Trigonal Ag3PS3 from first principles

This crystal was modelled from Ag3AsSe3 (R3c) by replacing Se by S, then replacing As by P.

The geometry is from PBEsol (VASP, 450 eV cutoff) under symmetry constraints. Single-point runs followed with the hybrid HSE06@PBE (GPAW) and SCAN (VASP). Values from the machine-learned potential PET-OMat-S follow a separate relaxation.

Computing times, on virtual CPUs of a shared server
Method | k-points | One run
PBEsol (VASP) | 4×4×4 | not given
SCAN (VASP) | 4×4×4 | not given
HSE06@PBE (GPAW) | 2×2×2 | 1.7 min on 4 CPUs
PET-OMat-S | n/a | under 1 s on 1 CPU
One run is the wall time to compute the 14-atom cell from scratch, at fixed geometry with those k-points, plus any analysis of its bands, orbitals and charges, which differs between methods.

A machine-learned potential finds that this structure, once disturbed, distorts and gains at least 13 meV per atom. The formation energy's elemental references include orthorhombic P and the S8 molecule.

Property | Method and value
Band gap (eV) | PBEsol gives 0.98, HSE06@PBE gives 1.87, SCAN gives 1.31
Formation energy (eV/atom) | PBEsol gives −0.098, PET-OMat-S gives −0.111
Volume per atom (Å³) | PBEsol gives 20.01, PET-OMat-S gives 22.13
Harmonic-mean electron mass (m_e) | PBEsol gives 0.445
Harmonic-mean hole mass (m_e) | PBEsol gives 0.52

In PBEsol the gap is indirect; the valence edge is mainly S p and Ag d.

At 0 K, PET-OMat-S finds a vibration that is very soft or unstable.

The crystal is trigonal, R3c (No. 161, hexagonal axes), with a = 10.378 Å, c = 9.010 Å. Its sites are P 6a (0, 0, 0.003); S 18b (0.1157, 0.2111, 0.116); Ag 18b (0.2918, 0.0366, 0.288). Ag has 3 S at 2.41 to 2.66 Å; P has 3 S at 2.15 Å.